Relaxed structures: PbSn3S4

In PbSn3S4, a fraction x of the S atoms was replaced by Se. Every composition used one cell of 16 atoms with 8 of these sites, and the atoms and the lattice relaxed.

PbSn3S4 (Pm), relaxed in r2SCAN+rVV10 (VASP):
{"group": "Pm", "cell": {"a": 6.224, "b": 4.073, "c": 8.33, "beta": 111.47}, "sites": [["Pb", "1a", 0.9922, 0, 0.0001], ["S", "1a", 0.3235, 0, 0.8522], ["S", "1a", 0.8234, 0, 0.3545], ["S", "1b", 0.2828, 0.5, 0.2146], ["S", "1b", 0.7755, 0.5, 0.7027], ["Sn", "1a", 0.5112, 0, 0.4968], ["Sn", "1b", 0.0727, 0.5, 0.5515], ["Sn", "1b", 0.5571, 0.5, 0.0503]]}

PbSn3S4 (Pm), relaxed in rev-vdW-DF2 (VASP):
{"group": "Pm", "cell": {"a": 6.238, "b": 4.119, "c": 8.281, "beta": 111.87}, "sites": [["Pb", "1a", 0.9888, 0, 0.9908], ["S", "1a", 0.3262, 0, 0.8495], ["S", "1a", 0.8237, 0, 0.3512], ["S", "1b", 0.2797, 0.5, 0.218], ["S", "1b", 0.7732, 0.5, 0.7064], ["Sn", "1a", 0.504, 0, 0.4888], ["Sn", "1b", 0.0775, 0.5, 0.5591], ["Sn", "1b", 0.5652, 0.5, 0.059]]}

PbSn3SeS3 (Cm), relaxed in r2SCAN+rVV10 (VASP):
{"group": "Cm", "cell": {"a": 12.483, "b": 8.27, "c": 8.433, "beta": 111.57}, "sites": [["Pb", "2a", 0.4955, 0, 0.0057], ["Pb", "2a", 0.4985, 0.5, 0.0043], ["S", "2a", 0.2333, 0.5, 0.1372], ["S", "2a", 0.2334, 0, 0.6373], ["S", "4b", 0.0333, 0.2429, 0.7891], ["S", "4b", 0.0364, 0.2568, 0.3004], ["Se", "2a", 0.24, 0.5, 0.6609], ["Se", "2a", 0.2433, 0, 0.1636], ["Sn", "2a", 0.0052, 0.5, 0.497], ["Sn", "2a", 0.0082, 0, 0.5164], ["Sn", "4b", 0.251, 0.2603, 0.9379], ["Sn", "4b", 0.2585, 0.2408, 0.4388]]}

PbSn3SeS3 (Cm), relaxed in rev-vdW-DF2 (VASP):
{"group": "Cm", "cell": {"a": 12.52, "b": 8.346, "c": 8.398, "beta": 112.0}, "sites": [["Pb", "2a", 0.4983, 0, 0.0098], ["Pb", "2a", 0.4989, 0.5, 0.0072], ["S", "2a", 0.2358, 0, 0.6442], ["S", "2a", 0.2369, 0.5, 0.1448], ["S", "4b", 0.0298, 0.2462, 0.7855], ["S", "4b", 0.0333, 0.2539, 0.2968], ["Se", "2a", 0.2429, 0.5, 0.6605], ["Se", "2a", 0.246, 0, 0.1627], ["Sn", "2a", 0.0048, 0.5, 0.5032], ["Sn", "2a", 0.0083, 0, 0.5155], ["Sn", "4b", 0.2509, 0.2587, 0.9348], ["Sn", "4b", 0.2579, 0.2423, 0.4362]]}

Pb2Sn6Se5S3 (Cm), relaxed in rev-vdW-DF2 (VASP):
{"group": "Cm", "cell": {"a": 12.692, "b": 8.443, "c": 8.594, "beta": 112.45}, "sites": [["Pb", "2a", 0.0021, 0.5, 0.0125], ["Pb", "2a", 0.4997, 0.5, 0.0128], ["S", "2a", 0.2348, 0, 0.6455], ["S", "2a", 0.2354, 0.5, 0.6414], ["S", "2a", 0.2362, 0, 0.1409], ["Se", "2a", 0.2463, 0.5, 0.1556], ["Se", "4b", 0.0257, 0.2507, 0.7752], ["Se", "4b", 0.0277, 0.2493, 0.2864], ["Sn", "2a", 0.0098, 0.5, 0.5159], ["Sn", "2a", 0.0103, 0, 0.5148], ["Sn", "4b", 0.2563, 0.2396, 0.9445], ["Sn", "4b", 0.2609, 0.2517, 0.4514]]}

Pb2Sn6Se7S (Cm), relaxed in rev-vdW-DF2 (VASP):
{"group": "Cm", "cell": {"a": 12.678, "b": 8.561, "c": 8.589, "beta": 111.52}, "sites": [["Pb", "2a", 0.0012, 0, 0.0215], ["Pb", "2a", 0.0019, 0.5, 0.021], ["S", "2a", 0.2333, 0.5, 0.6386], ["Se", "2a", 0.2427, 0, 0.6521], ["Se", "2a", 0.245, 0.5, 0.1534], ["Se", "2a", 0.2454, 0, 0.1494], ["Se", "4b", 0.0242, 0.251, 0.7786], ["Se", "4b", 0.0271, 0.2487, 0.2902], ["Sn", "2a", 0.0089, 0, 0.5213], ["Sn", "2a", 0.0094, 0.5, 0.523], ["Sn", "4b", 0.2538, 0.2479, 0.9301], ["Sn", "4b", 0.2588, 0.2609, 0.4382]]}

PbSn3Se4 (Pm), relaxed in r2SCAN+rVV10 (VASP):
{"group": "Pm", "cell": {"a": 6.353, "b": 4.256, "c": 8.626, "beta": 111.21}, "sites": [["Pb", "1a", 0.9996, 0, 0.977], ["Se", "1a", 0.5178, 0, 0.854], ["Se", "1a", 0.5218, 0, 0.3552], ["Se", "1b", 0.9398, 0.5, 0.7084], ["Se", "1b", 0.9442, 0.5, 0.2202], ["Sn", "1a", 0.9829, 0, 0.4752], ["Sn", "1b", 0.4838, 0.5, 0.5665], ["Sn", "1b", 0.4944, 0.5, 0.0661]]}

PbSn3Se4 (Pm), relaxed in rev-vdW-DF2 (VASP):
{"group": "Pm", "cell": {"a": 6.33, "b": 4.307, "c": 8.586, "beta": 111.03}, "sites": [["Pb", "1a", 0.9965, 0, 0.974], ["Se", "1a", 0.5102, 0, 0.8493], ["Se", "1a", 0.5153, 0, 0.3504], ["Se", "1b", 0.9466, 0.5, 0.7077], ["Se", "1b", 0.9537, 0.5, 0.2193], ["Sn", "1a", 0.9827, 0, 0.473], ["Sn", "1b", 0.4838, 0.5, 0.5741], ["Sn", "1b", 0.4956, 0.5, 0.0748]]}
